Computed properties of Th2Se3S3 (Pm)

Th2Se3S3 was built from ThSe3 (P21/m) by replacing 50% of the Se by S in an ordered pattern.

Our DFT code relaxed the cell in r2SCAN+D3(BJ), with our DFT code's soft PAW datasets, plane waves to 500 eV, Gaussian smearing of 0.02 eV. That geometry also served for the hybrid HSEsol (VASP). A copy was also relaxed with rVV10 (our DFT code).

Computing times, on virtual CPUs of a shared Intel Xeon (Granite Rapids) server
Method | k-points | One run
r2SCAN+D3(BJ) (our DFT code) | 4×6×3 | 2.8 min on 1 CPU
rVV10 (our DFT code) | 4×6×3 | 1.9 min on 1 CPU
mBJ (VASP) | 4×6×3 | not given
HSEsol (VASP) | 3×3×2 | not given
One run is the wall time to compute the 8-atom cell from scratch, at fixed geometry with those k-points, plus any analysis of its bands, orbitals and charges, which differs between methods.

Spin-orbit coupling is left out of the properties listed below, though the crystal holds Th. The formation energy's elemental references include the S8 molecule.

Monoclinic, Pm (No. 6), with a = 5.597 Å, b = 4.194 Å, c = 9.440 Å, β = 96.5°
S 1b (0.763, 1/2, 0.556), 1b (0.486, 1/2, 0.180), 1a (0.116, 0, 0.826)
Se 1a (0.240, 0, 0.439), 1a (0.518, 0, 0.849), 1b (0.876, 1/2, 0.147)
Th 1b (0.280, 1/2, 0.660), 1a (0.720, 0, 0.343)

At 0 K, rVV10 finds no imaginary vibration at the zone centre. Its r2SCAN+D3(BJ) energy of mixing from ThSe3 and ThS3 in the P21/m structure is +13 meV/atom.

Property | Method and value
Band gap (eV) | r2SCAN+D3(BJ) gives 1.85, HSEsol gives 2.53, rVV10 gives 1.35
Formation energy (eV/atom) | r2SCAN+D3(BJ) gives −1.704, rVV10 gives −1.503
Volume per atom (Å³) | r2SCAN+D3(BJ) gives 27.52, rVV10 gives 28.08
Bulk modulus (GPa) | r2SCAN+D3(BJ) gives 32, rVV10 gives 34
Harmonic-mean electron mass (m_e) | r2SCAN+D3(BJ) gives 0.577, rVV10 gives 0.522
Harmonic-mean hole mass (m_e) | r2SCAN+D3(BJ) gives 1.13, rVV10 gives 1.25

In r2SCAN+D3(BJ) the gap is indirect; the valence edge is mainly Se p and S p; the conduction edge is mainly Se p and S p.